Relaxed structures: Ba4PtPd

In Ba4PtPd, every Pd atom was replaced by Li, Ni, Ag or Au. Each began in the structure of Ba4PtPd, and the atoms and the lattice relaxed within its symmetry.

Ba4PtPd (C2/m), relaxed in r2SCAN (our DFT code):
{"group": "C2/m", "cell": {"a": 17.164, "b": 4.588, "c": 7.962, "beta": 117.43}, "sites": [["Ba", "4i", 0.1115, 0, 0.7738], ["Ba", "4i", 0.1119, 0.5, 0.2817], ["Pd", "2a", 0, 0, 0], ["Pt", "2d", 0, 0.5, 0.5]]}

Ba4PtPd (C2/m), relaxed in BEEF-vdW (VASP):
{"group": "C2/m", "cell": {"a": 17.137, "b": 4.656, "c": 8.074, "beta": 117.96}, "sites": [["Ba", "4i", 0.1139, 0, 0.776], ["Ba", "4i", 0.1145, 0.5, 0.285], ["Pd", "2a", 0, 0, 0], ["Pt", "2d", 0, 0.5, 0.5]]}

Ba4PtPd (C2/m), relaxed in r2SCAN+rVV10 (our DFT code):
{"group": "C2/m", "cell": {"a": 16.93, "b": 4.544, "c": 7.885, "beta": 117.55}, "sites": [["Ba", "4i", 0.1132, 0, 0.7757], ["Ba", "4i", 0.1135, 0.5, 0.2831], ["Pd", "2a", 0, 0, 0], ["Pt", "2d", 0, 0.5, 0.5]]}

Ba4PtPd (C2/m), relaxed in HSE06 (our DFT code):
{"group": "C2/m", "cell": {"a": 17.161, "b": 4.618, "c": 7.997, "beta": 117.52}, "sites": [["Ba", "4i", 0.1116, 0, 0.4488], ["Ba", "4i", 0.1121, 0.5, 0.9397], ["Pd", "2a", 0, 0, 0], ["Pt", "2d", 0, 0.5, 0.5]]}

Ba4PtLi (C2/m), unstable to distortion according to a learned potential, relaxed in PBEsol (our DFT code):
{"group": "C2/m", "cell": {"a": 16.298, "b": 4.504, "c": 8.884, "beta": 118.13}, "sites": [["Ba", "4i", 0.1201, 0, 0.7452], ["Ba", "4i", 0.123, 0.5, 0.3312], ["Li", "2a", 0, 0, 0], ["Pt", "2d", 0, 0.5, 0.5]]}

Ba4PtLi (C2/m), unstable to distortion according to a learned potential, relaxed in BEEF-vdW (VASP):
{"group": "C2/m", "cell": {"a": 16.929, "b": 4.67, "c": 8.82, "beta": 117.91}, "sites": [["Ba", "4i", 0.1187, 0, 0.7511], ["Ba", "4i", 0.1232, 0.5, 0.3228], ["Li", "2a", 0, 0, 0], ["Pt", "2d", 0, 0.5, 0.5]]}

Ba4PtLi (C2/m), unstable to distortion according to a learned potential, relaxed in r2SCAN+rVV10 (our DFT code):
{"group": "C2/m", "cell": {"a": 16.452, "b": 4.574, "c": 9.079, "beta": 118.24}, "sites": [["Ba", "4i", 0.1211, 0.5, 0.3283], ["Ba", "4i", 0.1221, 0, 0.744], ["Li", "2a", 0, 0, 0], ["Pt", "2d", 0, 0.5, 0.5]]}

Ba4PtLi (C2/m), unstable to distortion according to a learned potential, relaxed in HSE06 (our DFT code):
{"group": "C2/m", "cell": {"a": 16.921, "b": 4.679, "c": 9.041, "beta": 117.9}, "sites": [["Ba", "4i", 0.1171, 0, 0.7416], ["Ba", "4i", 0.1199, 0.5, 0.3273], ["Li", "2a", 0, 0, 0], ["Pt", "2d", 0, 0.5, 0.5]]}

Ba4PtNi (C2/m), relaxed in PBEsol (our DFT code):
{"group": "C2/m", "cell": {"a": 16.386, "b": 4.441, "c": 7.697, "beta": 117.91}, "sites": [["Ba", "4i", 0.113, 0.5, 0.2768], ["Ba", "4i", 0.1134, 0, 0.7828], ["Ni", "2a", 0, 0, 0], ["Pt", "2d", 0, 0.5, 0.5]]}

Ba4PtNi (C2/m), relaxed in BEEF-vdW (VASP):
{"group": "C2/m", "cell": {"a": 16.973, "b": 4.593, "c": 7.963, "beta": 117.89}, "sites": [["Ba", "4i", 0.1135, 0.5, 0.278], ["Ba", "4i", 0.1135, 0, 0.7823], ["Ni", "2a", 0, 0, 0], ["Pt", "2d", 0, 0.5, 0.5]]}

Ba4PtNi (C2/m), relaxed in r2SCAN+rVV10 (our DFT code):
{"group": "C2/m", "cell": {"a": 16.772, "b": 4.487, "c": 7.786, "beta": 117.53}, "sites": [["Ba", "4i", 0.1125, 0.5, 0.2768], ["Ba", "4i", 0.1126, 0, 0.7817], ["Ni", "2a", 0, 0, 0], ["Pt", "2d", 0, 0.5, 0.5]]}

Ba4PtNi (C2/m), relaxed in HSE06 (our DFT code):
{"group": "C2/m", "cell": {"a": 17.014, "b": 4.558, "c": 7.881, "beta": 117.3}, "sites": [["Ba", "4i", 0.1108, 0.5, 0.9445], ["Ba", "4i", 0.1111, 0, 0.4422], ["Ni", "2a", 0, 0, 0], ["Pt", "2d", 0, 0.5, 0.5]]}

Ba4PtAg (C2/m), relaxed in r2SCAN (our DFT code):
{"group": "C2/m", "cell": {"a": 17.29, "b": 4.664, "c": 8.237, "beta": 117.24}, "sites": [["Ag", "2a", 0, 0, 0], ["Ba", "4i", 0.1127, 0, 0.7602], ["Ba", "4i", 0.1149, 0.5, 0.2985], ["Pt", "2d", 0, 0.5, 0.5]]}

Ba4PtAg (C2/m), relaxed in PBEsol (our DFT code):
{"group": "C2/m", "cell": {"a": 16.72, "b": 4.579, "c": 8.09, "beta": 117.91}, "sites": [["Ag", "2a", 0, 0, 0], ["Ba", "4i", 0.1146, 0, 0.763], ["Ba", "4i", 0.1161, 0.5, 0.3001], ["Pt", "2d", 0, 0.5, 0.5]]}

Ba4PtAg (C2/m), relaxed in BEEF-vdW (VASP):
{"group": "C2/m", "cell": {"a": 17.253, "b": 4.72, "c": 8.373, "beta": 117.69}, "sites": [["Ag", "2a", 0, 0, 0], ["Ba", "4i", 0.1149, 0, 0.7613], ["Ba", "4i", 0.1182, 0.5, 0.3036], ["Pt", "2d", 0, 0.5, 0.5]]}

Ba4PtAg (C2/m), relaxed in r2SCAN+rVV10 (our DFT code):
{"group": "C2/m", "cell": {"a": 17.083, "b": 4.615, "c": 8.15, "beta": 117.33}, "sites": [["Ag", "2a", 0, 0, 0], ["Ba", "4i", 0.1144, 0, 0.7627], ["Ba", "4i", 0.1163, 0.5, 0.2993], ["Pt", "2d", 0, 0.5, 0.5]]}

Ba4PtAg (C2/m), relaxed in HSE06 (our DFT code):
{"group": "C2/m", "cell": {"a": 17.316, "b": 4.694, "c": 8.344, "beta": 117.4}, "sites": [["Ag", "2a", 0, 0, 0], ["Ba", "4i", 0.1124, 0, 0.7577], ["Ba", "4i", 0.1153, 0.5, 0.3018], ["Pt", "2d", 0, 0.5, 0.5]]}

Ba4PtAu (C2/m), relaxed in PBEsol (our DFT code):
{"group": "C2/m", "cell": {"a": 16.727, "b": 4.571, "c": 7.98, "beta": 118.01}, "sites": [["Au", "2a", 0, 0, 0], ["Ba", "4i", 0.1134, 0, 0.7676], ["Ba", "4i", 0.114, 0.5, 0.2921], ["Pt", "2d", 0, 0.5, 0.5]]}

Ba4PtAu (C2/m), relaxed in BEEF-vdW (VASP):
{"group": "C2/m", "cell": {"a": 17.23, "b": 4.714, "c": 8.245, "beta": 117.95}, "sites": [["Au", "2a", 0, 0, 0], ["Ba", "4i", 0.1142, 0, 0.767], ["Ba", "4i", 0.116, 0.5, 0.2952], ["Pt", "2d", 0, 0.5, 0.5]]}

Ba4PtAu (C2/m), relaxed in r2SCAN+rVV10 (our DFT code):
{"group": "C2/m", "cell": {"a": 17.04, "b": 4.605, "c": 8.043, "beta": 117.57}, "sites": [["Au", "2a", 0, 0, 0], ["Ba", "4i", 0.1136, 0, 0.7674], ["Ba", "4i", 0.1143, 0.5, 0.2918], ["Pt", "2d", 0, 0.5, 0.5]]}

Ba4PtAu (C2/m), relaxed in HSE06 (our DFT code):
{"group": "C2/m", "cell": {"a": 17.279, "b": 4.68, "c": 8.186, "beta": 117.71}, "sites": [["Au", "2a", 0, 0, 0], ["Ba", "4i", 0.1118, 0, 0.7644], ["Ba", "4i", 0.1131, 0.5, 0.2927], ["Pt", "2d", 0, 0.5, 0.5]]}

Ba4PtNi (C2/m), held on the lattice of Ba4PtPd, relaxed in r2SCAN (our DFT code):
{"group": "C2/m", "cell": {"a": 17.151, "b": 4.587, "c": 7.962, "beta": 117.35}, "sites": [["Ba", "4i", 0.1091, 0.5, 0.2737], ["Ba", "4i", 0.1092, 0, 0.7768], ["Ni", "2a", 0, 0, 0], ["Pt", "2d", 0, 0.5, 0.5]]}

Ba4PtNi (C2/m), held on the lattice of Ba4PtPd, relaxed in PBEsol (our DFT code):
{"group": "C2/m", "cell": {"a": 16.567, "b": 4.504, "c": 7.81, "beta": 118.05}, "sites": [["Ba", "4i", 0.111, 0.5, 0.2754], ["Ba", "4i", 0.1113, 0, 0.7801], ["Ni", "2a", 0, 0, 0], ["Pt", "2d", 0, 0.5, 0.5]]}

Ba4PtNi (C2/m), held on the lattice of Ba4PtPd, relaxed in BEEF-vdW (VASP):
{"group": "C2/m", "cell": {"a": 17.137, "b": 4.655, "c": 8.074, "beta": 117.93}, "sites": [["Ba", "4i", 0.1116, 0.5, 0.2762], ["Ba", "4i", 0.1117, 0, 0.7795], ["Ni", "2a", 0, 0, 0], ["Pt", "2d", 0, 0.5, 0.5]]}

Ba4PtNi (C2/m), held on the lattice of Ba4PtPd, relaxed in r2SCAN+rVV10 (our DFT code):
{"group": "C2/m", "cell": {"a": 16.936, "b": 4.544, "c": 7.885, "beta": 117.57}, "sites": [["Ba", "4i", 0.1107, 0.5, 0.2754], ["Ba", "4i", 0.1108, 0, 0.7791], ["Ni", "2a", 0, 0, 0], ["Pt", "2d", 0, 0.5, 0.5]]}

Ba4PtNi (C2/m), held on the lattice of Ba4PtPd, relaxed in HSE06 (our DFT code):
{"group": "C2/m", "cell": {"a": 17.178, "b": 4.618, "c": 7.998, "beta": 117.65}, "sites": [["Ba", "4i", 0.1092, 0.5, 0.9428], ["Ba", "4i", 0.1095, 0, 0.4418], ["Ni", "2a", 0, 0, 0], ["Pt", "2d", 0, 0.5, 0.5]]}
